Relaxed structures: NaMgAs

Hydrostatic pressure was applied to NaMgAs. The atoms and the lattice relaxed at each pressure.

NaMgAs (P4/nmm), at 0.5 GPa, relaxed in PBEsol (VASP):
{"group": "P4/nmm", "origin": 2, "cell": {"a": 4.356, "c": 7.086}, "sites": [["As", "2c", 0.25, 0.25, 0.2192], ["Mg", "2a", 0.25, 0.75, 0], ["Na", "2c", 0.25, 0.25, 0.6342]]}

NaMgAs (P4/nmm), at 1 GPa, relaxed in PBEsol (VASP):
{"group": "P4/nmm", "origin": 2, "cell": {"a": 4.337, "c": 7.057}, "sites": [["As", "2c", 0.25, 0.25, 0.2204], ["Mg", "2a", 0.25, 0.75, 0], ["Na", "2c", 0.25, 0.25, 0.6345]]}

NaMgAs (P4/nmm), at 2 GPa, relaxed in PBEsol (VASP):
{"group": "P4/nmm", "origin": 2, "cell": {"a": 4.302, "c": 7.003}, "sites": [["As", "2c", 0.25, 0.25, 0.2224], ["Mg", "2a", 0.25, 0.75, 0], ["Na", "2c", 0.25, 0.25, 0.6349]]}
